Relaxed structures: WCrFeAl

Films of WCrFeAl with (110) faces were cut to different thicknesses. Each has the bulk's composition, and bare surfaces. The in-plane lattice was held at the bulk's, and all atoms relaxed.

The (110) surface of WCrFeAl (F-43m), 4.1 Å film, spin-polarized, relaxed in PBEsol:
8
Lattice="5.8624 0 0 0 4.1454 0 0 0 15.0727" pbc="T T F"
Al 0.086 2.073 6.285
Cr 4.384 0 6.482
W 2.835 2.073 6.62
Fe 1.49 0 6.709
Fe 4.421 2.073 8.363
W 5.766 0 8.453
Cr 1.452 2.073 8.59
Al 3.017 0 8.788

The (110) surface of WCrFeAl (F-43m), 4.1 Å film, spin-polarized, relaxed in r2SCAN:
8
Lattice="5.891 0 0 0 4.1655 0 0 0 15.0727" pbc="T T F"
Al 0.088 2.083 6.32
Cr 4.421 0 6.423
W 2.833 2.083 6.577
Fe 1.494 0 6.697
Fe 4.44 2.083 8.376
W 5.779 0 8.495
Cr 1.475 2.083 8.65
Al 3.034 0 8.753

The (110) surface of WCrFeAl (F-43m), 6.2 Å film, spin-polarized, relaxed in PBEsol:
12
Lattice="5.8624 0 0 0 4.1454 0 0 0 17.1454" pbc="T T F"
Al 0.063 2.073 6.307
Cr 4.392 0 6.469
W 2.845 2.073 6.583
Fe 1.487 0 6.661
Al 2.966 0 8.573
W 5.85 0 8.573
Cr 1.466 2.073 8.573
Fe 4.387 2.073 8.573
Fe 1.487 0 10.485
W 2.845 2.073 10.562
Cr 4.392 0 10.676
Al 0.063 2.073 10.838

The (110) surface of WCrFeAl (F-43m), 6.2 Å film, spin-polarized, relaxed in r2SCAN (doubtful):
12
Lattice="5.891 0 0 0 4.1655 0 0 0 17.1454" pbc="T T F"
Al 0.042 2.083 6.344
Cr 4.394 0 6.356
W 2.87 2.083 6.537
Fe 1.494 0 6.62
Al 3.024 0 8.573
W 5.84 0 8.573
Cr 1.499 2.083 8.573
Fe 4.438 2.083 8.573
Fe 1.494 0 10.526
W 2.87 2.083 10.608
Cr 4.394 0 10.79
Al 0.042 2.083 10.801

The (110) surface of WCrFeAl (F-43m), 8.3 Å film, spin-polarized, relaxed in PBEsol:
16
Lattice="5.8624 0 0 0 4.1454 0 0 0 19.2182" pbc="T T F"
Al 0.049 2.073 6.335
Cr 4.366 0 6.453
W 2.846 2.073 6.581
Fe 1.498 0 6.668
Fe 4.389 2.073 8.545
W 0 0 8.554
Al 2.957 0 8.616
Cr 1.482 2.073 8.557
Al 0.025 2.073 10.602
Fe 1.458 0 10.673
Cr 4.414 0 10.661
W 2.931 2.073 10.664
W 5.778 0 12.638
Fe 4.429 2.073 12.551
Cr 1.435 2.073 12.766
Al 2.98 0 12.883

The (110) surface of WCrFeAl (F-43m), 8.3 Å film, spin-polarized, relaxed in r2SCAN (doubtful):
16
Lattice="5.891 0 0 0 4.1655 0 0 0 19.2182" pbc="T T F"
Cr 4.355 0 6.334
Al 0.007 2.083 6.393
W 2.862 2.083 6.533
Fe 1.501 0 6.575
W 0.014 0 8.532
Cr 1.514 2.083 8.534
Al 2.994 0 8.598
Fe 4.427 2.083 8.56
Al 0.048 2.083 10.621
Fe 1.481 0 10.658
Cr 4.46 0 10.684
W 2.959 2.083 10.686
Fe 4.447 2.083 12.643
W 5.807 0 12.685
Al 2.953 0 12.825
Cr 1.409 2.083 12.884
